Relaxed structures: Co3O4

In Co3O4, one Co atom in 12 (4-fold site) was replaced by Al or Fe. All runs used one cell of 28 atoms, in which the atoms and the lattice relaxed.

Co3O4 (Fd-3m), spin-polarized, relaxed in PBE (GPAW):
{"group": "Fd-3m", "origin": 2, "cell": {"a": 8.115}, "sites": [["Co", "8b", 0.125, 0.125, 0.625], ["Co", "16c", 0, 0, 0], ["O", "32e", 0.0127, 0.0127, 0.2373]]}

Al substituting for Co (4-fold site) in Co3O4 (Fd-3m), 1 in 12, spin-polarized, relaxed in PBE (GPAW):
{"group": "P-4m2", "cell": {"a": 5.729, "c": 8.101}, "sites": [["Al", "1b", 0.5, 0.5, 0], ["Co", "1d", 0, 0, 0.5], ["Co", "2g", 0, 0.5, 0.252], ["Co", "4j", 0, 0.2478, 0.8769], ["Co", "4k", 0.2511, 0.5, 0.6252], ["O", "4j", 0, 0.2239, 0.1143], ["O", "4j", 0, 0.276, 0.6405], ["O", "4k", 0.2385, 0.5, 0.8711], ["O", "4k", 0.274, 0.5, 0.3894]]}

Fe substituting for Co (4-fold site) in Co3O4 (Fd-3m), 1 in 12, spin-polarized, relaxed in PBE (GPAW):
{"group": "P-4m2", "cell": {"a": 5.747, "c": 8.127}, "sites": [["Co", "1d", 0, 0, 0.5], ["Co", "2g", 0, 0.5, 0.2498], ["Co", "4j", 0, 0.2495, 0.8742], ["Co", "4k", 0.2497, 0.5, 0.624], ["Fe", "1b", 0.5, 0.5, 0], ["O", "4j", 0, 0.2247, 0.112], ["O", "4j", 0, 0.2755, 0.6371], ["O", "4k", 0.2243, 0.5, 0.8618], ["O", "4k", 0.2755, 0.5, 0.3878]]}
